Relaxed structures: Co2FeAl

In Co2FeAl, one Al atom in 8 was replaced by Zn, Cd or Sn. All runs used one cell of 32 atoms, in which the atoms and the lattice relaxed.

Zn substituting for Al in Co2FeAl (Fm-3m), 1 in 8, spin-polarized, relaxed in r2SCAN:
{"group": "Fm-3m", "cell": {"a": 11.318}, "sites": [["Al", "4a", 0, 0, 0], ["Al", "24d", 0, 0.25, 0.25], ["Co", "32f", 0.1248, 0.1248, 0.1248], ["Co", "32f", 0.1255, 0.1255, 0.3745], ["Fe", "8c", 0.25, 0.25, 0.25], ["Fe", "24e", 0, 0, 0.2506], ["Zn", "4b", 0, 0, 0.5]]}

Zn substituting for Al in Co2FeAl (Fm-3m), 1 in 8, spin-polarized, relaxed in PBEsol:
{"group": "Fm-3m", "cell": {"a": 11.245}, "sites": [["Al", "4a", 0, 0, 0], ["Al", "24d", 0, 0.25, 0.25], ["Co", "32f", 0.1248, 0.1248, 0.1248], ["Co", "32f", 0.1256, 0.1256, 0.3744], ["Fe", "8c", 0.25, 0.25, 0.25], ["Fe", "24e", 0, 0, 0.251], ["Zn", "4b", 0, 0, 0.5]]}

Zn substituting for Al in Co2FeAl (Fm-3m), 1 in 8, spin-polarized, relaxed in r2SCAN+rVV10:
{"group": "Fm-3m", "cell": {"a": 11.285}, "sites": [["Al", "4a", 0, 0, 0], ["Al", "24d", 0, 0.25, 0.25], ["Co", "32f", 0.1248, 0.1248, 0.1248], ["Co", "32f", 0.1255, 0.1255, 0.3745], ["Fe", "8c", 0.25, 0.25, 0.25], ["Fe", "24e", 0, 0, 0.2507], ["Zn", "4b", 0, 0, 0.5]]}

Cd substituting for Al in Co2FeAl (Fm-3m), 1 in 8, spin-polarized, relaxed in r2SCAN:
{"group": "Fm-3m", "cell": {"a": 11.388}, "sites": [["Al", "4a", 0, 0, 0], ["Al", "24d", 0, 0.25, 0.25], ["Cd", "4b", 0, 0, 0.5], ["Co", "32f", 0.1246, 0.1246, 0.1246], ["Co", "32f", 0.1285, 0.1285, 0.3715], ["Fe", "8c", 0.25, 0.25, 0.25], ["Fe", "24e", 0, 0, 0.2488]]}

Cd substituting for Al in Co2FeAl (Fm-3m), 1 in 8, spin-polarized, relaxed in PBEsol:
{"group": "Fm-3m", "cell": {"a": 11.308}, "sites": [["Al", "4a", 0, 0, 0], ["Al", "24d", 0, 0.25, 0.25], ["Cd", "4b", 0, 0, 0.5], ["Co", "32f", 0.1244, 0.1244, 0.1244], ["Co", "32f", 0.129, 0.129, 0.371], ["Fe", "8c", 0.25, 0.25, 0.25], ["Fe", "24e", 0, 0, 0.2495]]}

Cd substituting for Al in Co2FeAl (Fm-3m), 1 in 8, spin-polarized, relaxed in r2SCAN+rVV10:
{"group": "Fm-3m", "cell": {"a": 11.355}, "sites": [["Al", "4a", 0, 0, 0], ["Al", "24d", 0, 0.25, 0.25], ["Cd", "4b", 0, 0, 0.5], ["Co", "32f", 0.1246, 0.1246, 0.1246], ["Co", "32f", 0.1285, 0.1285, 0.3715], ["Fe", "8c", 0.25, 0.25, 0.25], ["Fe", "24e", 0, 0, 0.2489]]}

Sn substituting for Al in Co2FeAl (Fm-3m), 1 in 8, spin-polarized, relaxed in r2SCAN:
{"group": "Fm-3m", "cell": {"a": 11.397}, "sites": [["Al", "4a", 0, 0, 0], ["Al", "24d", 0, 0.25, 0.25], ["Co", "32f", 0.1248, 0.1248, 0.1248], ["Co", "32f", 0.1279, 0.1279, 0.3721], ["Fe", "8c", 0.25, 0.25, 0.25], ["Fe", "24e", 0, 0, 0.2471], ["Sn", "4b", 0, 0, 0.5]]}

Sn substituting for Al in Co2FeAl (Fm-3m), 1 in 8, spin-polarized, relaxed in PBEsol:
{"group": "Fm-3m", "cell": {"a": 11.329}, "sites": [["Al", "4a", 0, 0, 0], ["Al", "24d", 0, 0.25, 0.25], ["Co", "32f", 0.1248, 0.1248, 0.1248], ["Co", "32f", 0.1281, 0.1281, 0.3719], ["Fe", "8c", 0.25, 0.25, 0.25], ["Fe", "24e", 0, 0, 0.2471], ["Sn", "4b", 0, 0, 0.5]]}

Sn substituting for Al in Co2FeAl (Fm-3m), 1 in 8, spin-polarized, relaxed in r2SCAN+rVV10:
{"group": "Fm-3m", "cell": {"a": 11.366}, "sites": [["Al", "4a", 0, 0, 0], ["Al", "24d", 0, 0.25, 0.25], ["Co", "32f", 0.1248, 0.1248, 0.1248], ["Co", "32f", 0.1279, 0.1279, 0.3721], ["Fe", "8c", 0.25, 0.25, 0.25], ["Fe", "24e", 0, 0, 0.2472], ["Sn", "4b", 0, 0, 0.5]]}
